Relaxed structures: PbTiO3

One point defect at a time was put into PbTiO3: O vacancy (next to 1 Ti); Ti vacancy. The perfect cell has 30 atoms. Its lattice was held, and the atoms relaxed.

A neutral O vacancy (next to 1 Ti) in PbTiO3 (P4mm), 30-atom cell, relaxed in PBEsol (Quantum ESPRESSO) (doubtful):
29
Lattice="3.8614 3.8614 -4.2598 3.8614 -3.8614 -4.2598 -3.8614 0 -8.5197" pbc="T T T"
Pb 3.808 -0.055 -16.487
Ti 1.918 -1.931 -14.48
Ti 1.911 1.931 -14.537
O 1.834 -1.931 -12.674
O 1.949 1.931 -12.744
Pb 4.197 0.266 -12.586
Pb -0.053 0.055 -12.228
O -0.089 -1.931 -10.662
Ti 2.053 -1.931 -10.708
O 5.782 0.016 -10.668
O 1.812 -0.012 -10.562
O -0.064 1.931 -10.646
O 3.857 1.931 -10.597
O 3.833 -1.931 -10.52
Ti 1.991 1.931 -10.321
O 1.928 1.931 -8.527
Pb 0.335 -0.266 -8.327
Pb 3.874 -0.028 -8
O 3.838 -1.931 -6.387
O 1.921 -0.016 -6.408
O 5.733 -0.025 -6.374
O 3.839 1.931 -6.405
O -2.049 0.012 -6.302
Ti 1.924 1.931 -6.066
Ti 1.93 -1.931 -5.96
O 1.921 1.931 -4.29
O 1.894 -1.931 -4.196
Pb 0.013 0.028 -3.74
O 1.872 0.025 -2.114

A neutral Ti vacancy in PbTiO3 (P4mm), 30-atom cell, relaxed in PBEsol (Quantum ESPRESSO) (doubtful):
29
Lattice="3.8614 3.8614 -4.2598 3.8614 -3.8614 -4.2598 -3.8614 0 -8.5197" pbc="T T T"
Pb 3.988 0.006 -16.286
Ti 1.894 -1.954 -14.74
O 1.765 -0.085 -14.641
O 1.525 2.422 -13.087
O 1.926 -2.489 -12.959
Pb 3.991 0.365 -12.618
Pb 0.197 -0.065 -12.393
O 2.212 0.308 -11.117
O 5.689 0.015 -10.907
O -0.147 -2.165 -10.652
O 0.003 1.976 -10.662
Ti 1.948 1.755 -10.132
O 3.821 1.941 -9.717
O 1.517 1.404 -8.357
Pb 3.896 0.015 -8.229
O 0.988 -1.432 -7.792
Pb -0.232 0.339 -7.64
O 3.822 1.916 -6.826
O 3.858 -2.05 -6.494
O -1.874 -0.241 -6.401
O 0.21 1.728 -6.07
Ti 2.042 2.083 -6.067
Ti 1.957 -1.851 -6.014
O 2.153 -0.043 -5.764
O 2.34 2.39 -4.273
O 2.265 -2.482 -4.238
Pb -0.026 0.116 -4.046
O 1.953 -0.019 -2.65
Ti 1.845 -1.826 -2.043
